Computed properties of Ga2Al5 (R-3m)

The starting structure is that of Al (Fm-3m), with 2/7 of the Al replaced by Ga in one ordered arrangement.

We optimised the atoms and lattice with plane-wave PBE in VASP, keeping the symmetry. For comparison we relaxed it with the machine-learned potential PET-OMAD-S.

Computing times, on virtual CPUs of a shared server
Method | k-points | One run
PBE (VASP) | 15×15×15 | 5.6 min on 2 CPUs
PET-OMAD-S | n/a | under 1 s on 1 CPU
One run is the wall time to compute the 7-atom cell from scratch, at fixed geometry with those k-points, plus any analysis of its bands, orbitals and charges, which differs between methods.

The density of states is a broadened average over interpolated bands, and can be 20% or more from the value at the Fermi level itself.

The crystal is trigonal (R-3m). Its primitive cell in JSON:
{"lattice_angstrom": [[1.4355, -2.4864, 0.0], [-1.4355, -2.4864, 0.0], [0.0, 1.6576, -16.6768]], "species": ["Al", "Al", "Al", "Al", "Al", "Ga", "Ga"], "fractional": [[0.0, 0.0, 0.0], [0.7137, 0.7137, 0.141], [0.1432, 0.1432, 0.4295], [0.8568, 0.8568, 0.5705], [0.2863, 0.2863, 0.859], [0.4284, 0.4284, 0.2853], [0.5716, 0.5716, 0.7147]]}

At 0 K, PET-OMAD-S finds no imaginary vibration in a supercell of 28 atoms.

Property | PBE | PET-OMAD-S
Formation energy (eV/atom) | 0.018 | 0.011
Bulk modulus (GPa) | n/a | 74
Density of states within 0.4 eV of E_F (states/eV per atom) | 0.41 | n/a